Tetragonal HfGeZr2S8 from first principles

HfGeZr2S8 was modelled from HfZrO4 (Pban; itself made from ZrO2 by substitution) by replacing 50% of the Hf by Ge in an ordered pattern, then replacing O by S.

How was it computed?
PBE: plane-wave DFT (VASP), gave the structure
PBE0@PBE: hybrid DFT (GPAW), at the PBE geometry
SevenNet-l3i5: machine-learned potential, relaxed for itself

Computing times, on virtual CPUs of a shared server
Method | k-points | One run
PBE (VASP) | 4×4×4 | not given
PBE0@PBE (GPAW) | 2×2×2 | 2 min on 4 CPUs
SevenNet-l3i5 | n/a | under 1 s on 1 CPU
One run is the wall time to compute the 12-atom cell from scratch, at fixed geometry with those k-points, plus any analysis of its bands, orbitals and charges, which differs between methods.

The formation energy's elemental references include the S8 molecule.

What does the calculation predict?
Property | Method and value
Band gap (eV) | PBE gives 0.76, PBE0@PBE gives 2.51
Formation energy (eV/atom) | PBE gives −1.089, SevenNet-l3i5 gives −1.042
Volume per atom (Å³) | PBE gives 19.99, SevenNet-l3i5 gives 20.53
Bulk modulus (GPa) | SevenNet-l3i5 gives 92
Harmonic-mean electron mass (m_e) | PBE gives 0.368

In PBE the gap is nearly direct; the valence edge is mainly S p; the conduction edge is mainly Zr d.

What is known of its stability?
At 0 K, SevenNet-l3i5 finds no imaginary vibration at the zone centre.

Where are the atoms?
The crystal is tetragonal (P-42m). Its primitive cell in fractional coordinates:
a, b, c = 6.23, 6.23, 6.18 Å; α, β, γ = 90°, 90°, 90°
S 0.6959 0.6959 0.7006
S 0.7879 0.2121 0.7852
S 0.6959 0.3041 0.2994
S 0.7879 0.7879 0.2148
S 0.3041 0.6959 0.2994
S 0.2121 0.2121 0.2148
S 0.3041 0.3041 0.7006
S 0.2121 0.7879 0.7852
Zr 0.5 0 0.5
Zr 0 0.5 0.5
Ge 0 0 0
Hf 0.5 0.5 0